Ti3Mn3O (P-31m)

Ti3Mn3O was built from Ti6O (P-31m) by making a 2 + 2 superlattice of Ti and Mn (0001) planes.

How was it computed?
The geometry is from PBEsol (VASP, 520 eV cutoff) under symmetry constraints. Single-point runs followed with the hybrid HSE06 (VASP) and r2SCAN (VASP). Values from the machine-learned potential MACE-MPA-0 follow a separate relaxation.

Computing times, on virtual CPUs of a shared Intel Xeon server
Method | k-points | One run
PBEsol (VASP) | 7×7×4 | not given
r2SCAN (VASP) | 7×7×4 | not given
HSE06 (VASP) | 4×4×2 | not given
MACE-MPA-0 | n/a | under 1 s on 1 CPU
PBEsol+DMFT (w2dynamics) | 8×8×4 | 13 min on 8 CPUs
One run is the wall time to compute the 14-atom cell from scratch, at fixed geometry with those k-points, plus any analysis of its bands, orbitals and charges, which differs between methods. DMFT's k-points and times are for primitive cells, which can have fewer atoms, and one run covers its bands and all the iterations of its loop.

The formation energy's elemental references include antiferromagnetic fcc Mn. The density of states is a broadened average over interpolated bands, and can be 20% or more from the value at the Fermi level itself. The spins were started parallel, and another order may lie lower.

What does the calculation predict?
Property | Method and value
Formation energy (eV/atom) | PBEsol gives −0.427
Spin moment per atom (μB) | PBEsol gives 1.18, HSE06 gives 1.44, r2SCAN gives 1.33
Volume per atom (Å³) | PBEsol gives 13.17, MACE-MPA-0 gives 15.72
Bulk modulus (GPa) | MACE-MPA-0 gives 94
Density of states within 0.4 eV of E_F (states/eV per atom) | PBEsol gives 0.98, r2SCAN gives 0.63

It has no band gap in PBEsol, and the states at the Fermi level are mainly Mn d and Ti d. Dynamical mean-field theory (PBEsol+DMFT in w2dynamics; U = 6.8 eV and J = 0.76 eV on Mn d; U = 4.6 eV and J = 0.57 eV on Ti d; a static U of 8 eV on O p) describes the paramagnet at 600 K. Such results depend on U and J, and some true Mott insulators stay metals. The paramagnet is a bad metal, in which d electrons of Mn scatter too strongly to form quasiparticles, so it has no mass enhancement. It has unscreened d moments of up to 3.1 μB.

What is known of its stability?
At 0 K, MACE-MPA-0 finds no imaginary vibration in a supercell of 56 atoms.

Where are the atoms?
data_Ti3Mn3O
_symmetry_space_group_name_H-M 'P-31m'
_symmetry_Int_Tables_number 162
_cell_length_a 4.909
_cell_length_b 4.909
_cell_length_c 8.835
_cell_angle_alpha 90
_cell_angle_beta 90
_cell_angle_gamma 120
loop_
_atom_site_label
_atom_site_fract_x
_atom_site_fract_y
_atom_site_fract_z
O1 0 0 0.238
Mn1 0 0.3412 0.1145
Ti1 0 0.3356 0.6292